Relaxed structures: Ga2SbBi

In Ga2SbBi, a fraction x of the Sb atoms was replaced by As. Every composition used one cell of 8 atoms with 2 of these sites, and the atoms and the lattice relaxed.

Ga2SbBi (I-42d), relaxed in HSE06:
{"group": "I-42d", "cell": {"a": 6.246, "c": 12.481}, "sites": [["Bi", "4a", 0, 0, 0], ["Ga", "8d", 0.2401, 0.75, 0.625], ["Sb", "4b", 0, 0, 0.5]]}

Ga4SbAsBi2 (I-4), relaxed in PBEsol:
{"group": "I-4", "cell": {"a": 6.112, "c": 12.164}, "sites": [["As", "2d", 0, 0.5, 0.75], ["Bi", "2a", 0, 0, 0], ["Bi", "2c", 0, 0.5, 0.25], ["Ga", "8g", 0.2267, 0.7369, 0.6295], ["Sb", "2b", 0, 0, 0.5]]}

Ga4SbAsBi2 (I-4), relaxed in HSE06:
{"group": "I-4", "cell": {"a": 6.134, "c": 12.216}, "sites": [["As", "2d", 0, 0.5, 0.75], ["Bi", "2a", 0, 0, 0], ["Bi", "2c", 0, 0.5, 0.25], ["Ga", "8g", 0.2277, 0.7372, 0.6294], ["Sb", "2b", 0, 0, 0.5]]}
